Crystal record: SmMnC4 (Pbam)

The starting structure is that of HoMnB4 (Pbam), with Ho replaced by Sm, and B replaced by C.

VASP relaxed the atoms and the lattice in PBE, with PBE PAW potentials (C, Mn_pv, Sm_3), a 520 eV cutoff, Gaussian smearing of 0.1 eV and 4×3×8 k-points along the computed cell's own vectors. The spins are collinear and spin–orbit coupling is left out, so no moment has an orbital part. An atom's moment is the part within a sphere round it, so the atoms' moments needn't add up to the cell's.

Computing times, on virtual CPUs of a shared Intel Xeon server
Method | k-points | Work | Runs | Total CPU time
PBE (VASP) | 4×3×8 | 1 cell of 24 atoms, relaxed | 6 | 3.2 h
A total includes any relaxation, mostly from another method's geometry, and further runs for band edges, spin states, other properties or references, whose cells and meshes can differ.

A machine-learned potential finds that the relaxed structure, once disturbed, distorts and gains about 144 meV per atom or more. The atoms moved far, or the cell changed much in shape, as it relaxed. So its bonds may not be those of the starting structure. The 4f electrons of Sm are frozen in the core, as in Sm³⁺, so no computed moment includes theirs. By Hund's rules the free ion has 0.71 μB, from spin and orbit together, and a crystal's field can lower that. The PBE formation energy is against the pure elements, each relaxed by the same method, and has no fitted corrections. In a test on known compounds, such values lay typically 0.05 eV per atom from measured enthalpies, and over 0.18 in one case of ten.

Property | Method and value
Net spin moment of the 24-atom cell, without the 4f electrons of Sm | PBE gives 0.00 μB
Formation energy | PBE gives 0.515 eV/atom
Volume | PBE gives 9.48 Å³ per atom

In PBE the state given has no atom with a moment of 0.1 μB or more, and no gap or one of under 0.1 eV. Its spins started with sizes of 4 μB on Mn. The crystal was first relaxed from a start with parallel spins, and two other patterns of signs were then tried at that geometry. Both ended with much the same moments as the first. An order that wasn't tried may lie lower. The relaxation kept the symmetry of the atoms and their starting spins. Any distortions of under 0.02 Å were then averaged out.

As the formation energy is positive, the crystal is unstable against its elements in this method.

The crystal is orthorhombic (Pbam). Its 24-atom cell in JSON:
{"lattice_angstrom": [[6.8477, 0.0, 0.0], [0.0, 9.9275, 0.0], [0.0, 0.0, 3.3484]], "species": ["C", "C", "C", "C", "C", "C", "C", "C", "C", "C", "C", "C", "C", "C", "C", "C", "Mn", "Mn", "Mn", "Mn", "Sm", "Sm", "Sm", "Sm"], "fractional": [[0.9054, 0.1821, 0.0], [0.0946, 0.8179, 0.0], [0.4054, 0.3179, 0.0], [0.5946, 0.6821, 0.0], [0.7601, 0.2936, 0.0], [0.2399, 0.7064, 0.0], [0.2601, 0.2064, 0.0], [0.7399, 0.7936, 0.0], [0.7872, 0.444, 0.0], [0.2128, 0.556, 0.0], [0.2872, 0.056, 0.0], [0.7128, 0.944, 0.0], [0.8966, 0.0319, 0.0], [0.1034, 0.9681, 0.0], [0.3966, 0.4681, 0.0], [0.6034, 0.5319, 0.0], [0.6118, 0.3892, 0.5], [0.3882, 0.6108, 0.5], [0.1118, 0.1108, 0.5], [0.8882, 0.8892, 0.5], [0.5673, 0.1366, 0.5], [0.4327, 0.8634, 0.5], [0.0673, 0.3634, 0.5], [0.9327, 0.6366, 0.5]]}

Spin moments in μB, without the 4f electrons of Sm, in the same order of atoms:
PBE: 0.00 0.00 0.00 0.00 0.00 0.00 0.00 0.00 0.00 0.00 0.00 0.00 0.00 0.00 0.00 0.00 0.00 0.00 0.00 0.00 0.00 0.00 0.00 0.00